Relaxed structures: ScH2

The amount of O in ScH2 was varied, by putting it in place of one H atom in cells of 48, 24 and 12 atoms. In each cell the atoms and the lattice relaxed.

ScH2 (Fm-3m), relaxed in LDA (VASP):
{"group": "Fm-3m", "cell": {"a": 4.688}, "sites": [["H", "8c", 0.25, 0.25, 0.25], ["Sc", "4a", 0, 0, 0]]}

ScH2 (Fm-3m), relaxed in SCAN (GPAW):
{"group": "Fm-3m", "cell": {"a": 4.76}, "sites": [["H", "8c", 0.25, 0.25, 0.25], ["Sc", "4a", 0, 0, 0]]}

O substituting for H in ScH2 (Fm-3m), 3.12% O, relaxed in r2SCAN (VASP):
{"group": "I-43m", "cell": {"a": 9.576}, "sites": [["H", "6b", 0, 0, 0.5], ["H", "8c", 0.2474, 0.2474, 0.2474], ["H", "12d", 0, 0.25, 0.5], ["H", "12e", 0, 0, 0.2559], ["H", "24g", 0.0019, 0.2486, 0.2486], ["O", "2a", 0, 0, 0], ["Sc", "8c", 0.1244, 0.1244, 0.8756], ["Sc", "24g", 0.1221, 0.3746, 0.6254]]}

O substituting for H in ScH2 (Fm-3m), 3.12% O, relaxed in LDA (VASP):
{"group": "I-43m", "cell": {"a": 9.408}, "sites": [["H", "6b", 0, 0, 0.5], ["H", "8c", 0.2473, 0.2473, 0.2473], ["H", "12d", 0, 0.25, 0.5], ["H", "12e", 0, 0, 0.2561], ["H", "24g", 0.0015, 0.2493, 0.2493], ["O", "2a", 0, 0, 0], ["Sc", "8c", 0.124, 0.124, 0.876], ["Sc", "24g", 0.1229, 0.3746, 0.6254]]}

O substituting for H in ScH2 (Fm-3m), 6.25% O, relaxed in r2SCAN (VASP):
{"group": "F-43m", "cell": {"a": 9.612}, "sites": [["H", "4b", 0, 0, 0.5], ["H", "4c", 0.25, 0.25, 0.25], ["H", "4d", 0.25, 0.25, 0.75], ["H", "24f", 0, 0, 0.2552], ["H", "24g", 0.0026, 0.25, 0.75], ["O", "4a", 0, 0, 0], ["Sc", "16e", 0.1234, 0.1234, 0.6234], ["Sc", "16e", 0.1239, 0.1239, 0.1239]]}

O substituting for H in ScH2 (Fm-3m), 6.25% O, relaxed in LDA (VASP):
{"group": "F-43m", "cell": {"a": 9.443}, "sites": [["H", "4b", 0, 0, 0.5], ["H", "4c", 0.25, 0.25, 0.25], ["H", "4d", 0.25, 0.25, 0.75], ["H", "24f", 0, 0, 0.2555], ["H", "24g", 0.002, 0.25, 0.75], ["O", "4a", 0, 0, 0], ["Sc", "16e", 0.1236, 0.1236, 0.1236], ["Sc", "16e", 0.1239, 0.1239, 0.6239]]}

O substituting for H in ScH2 (Fm-3m), 12.5% O, relaxed in r2SCAN (VASP):
{"group": "P-43m", "cell": {"a": 4.848}, "sites": [["H", "1b", 0.5, 0.5, 0.5], ["H", "3c", 0, 0.5, 0.5], ["H", "3d", 0, 0, 0.5], ["O", "1a", 0, 0, 0], ["Sc", "4e", 0.245, 0.245, 0.245]]}

O substituting for H in ScH2 (Fm-3m), 12.5% O, relaxed in LDA (VASP):
{"group": "P-43m", "cell": {"a": 4.761}, "sites": [["H", "1b", 0.5, 0.5, 0.5], ["H", "3c", 0, 0.5, 0.5], ["H", "3d", 0, 0, 0.5], ["O", "1a", 0, 0, 0], ["Sc", "4e", 0.2453, 0.2453, 0.2453]]}

O substituting for H in ScH2 (Fm-3m), 12.5% O, relaxed in PBE (Quantum ESPRESSO):
{"group": "P-43m", "cell": {"a": 4.851}, "sites": [["H", "1b", 0.5, 0.5, 0.5], ["H", "3c", 0, 0.5, 0.5], ["H", "3d", 0, 0, 0.5], ["O", "1a", 0, 0, 0], ["Sc", "4e", 0.2449, 0.2449, 0.2449]]}

O substituting for H in ScH2 (Fm-3m), 12.5% O, relaxed in SCAN (GPAW):
{"group": "P-43m", "cell": {"a": 4.835}, "sites": [["H", "1b", 0.5, 0.5, 0.5], ["H", "3c", 0, 0.5, 0.5], ["H", "3d", 0, 0, 0.5], ["O", "1a", 0, 0, 0], ["Sc", "4e", 0.2449, 0.2449, 0.2449]]}
